Relaxed structures: WSSe

Sheets with different numbers of (100) layers were taken from layered WSSe, stacked as in the bulk. Indices refer to the conventional cell of the ordered crystal (Cm). On the hexagonal axes of the simpler crystal in which S and Se aren't told apart, (100) is of the type {0001}. Each sheet stands free in vacuum, and its atoms and in-plane lattice relaxed.

WSSe (Cm), relaxed in PBE+D3(BJ):
{"group": "Cm", "cell": {"a": 12.677, "b": 3.22, "c": 5.572, "beta": 99.17}, "sites": [["S", "2a", 0.1239, 0.5, 0.8779], ["S", "2a", 0.3742, 0, 0.7894], ["Se", "2a", 0.1342, 0, 0.3825], ["Se", "2a", 0.3635, 0.5, 0.2822], ["W", "2a", 0.4986, 0, 0.5055], ["W", "2a", 0.4994, 0.5, 0.9939]]}

A sheet of WSSe (Cm), 1 layer, relaxed in PBE+D3(BJ):
6
Lattice="5.572 0 0 0 3.2222 0 0 0 16.3867" pbc="T T F"
Se 3.718 0 6.489
S 0.925 1.611 6.631
W 0.029 0 8.192
W 2.756 1.611 8.192
S 0.925 1.611 9.752
Se 3.718 0 9.894

A sheet of WSSe (Cm), 2 layers, relaxed in PBE+D3(BJ):
12
Lattice="5.5721 0 0 0 3.221 0 0 0 22.6445" pbc="T T F"
Se 3.72 0 6.479
S 0.928 1.61 6.619
W 0.034 0 8.179
W 2.757 1.61 8.18
S 0.925 1.61 9.743
Se 3.724 0 9.875
Se 2.697 1.61 12.768
S 5.486 0 12.898
W 1.739 0 14.465
W 4.587 1.61 14.457
S 5.479 0 16.021
Se 2.705 1.61 16.164

A sheet of WSSe (Cm), 3 layers, relaxed in PBE+D3(BJ):
18
Lattice="5.572 0 0 0 3.2205 0 0 0 28.9022" pbc="T T F"
Se 3.72 0 6.476
S 0.928 1.61 6.616
W 0.034 0 8.176
W 2.756 1.61 8.177
S 0.925 1.61 9.74
Se 3.723 0 9.872
Se 2.699 1.61 12.757
S 5.489 0 12.885
W 4.592 1.61 14.444
W 1.74 0 14.453
S 5.479 0 16.011
Se 2.711 1.61 16.145
Se 1.683 0 19.029
S 4.473 1.61 19.159
W 3.573 0 20.718
W 0.726 1.61 20.726
S 4.466 1.61 22.281
Se 1.691 0 22.426
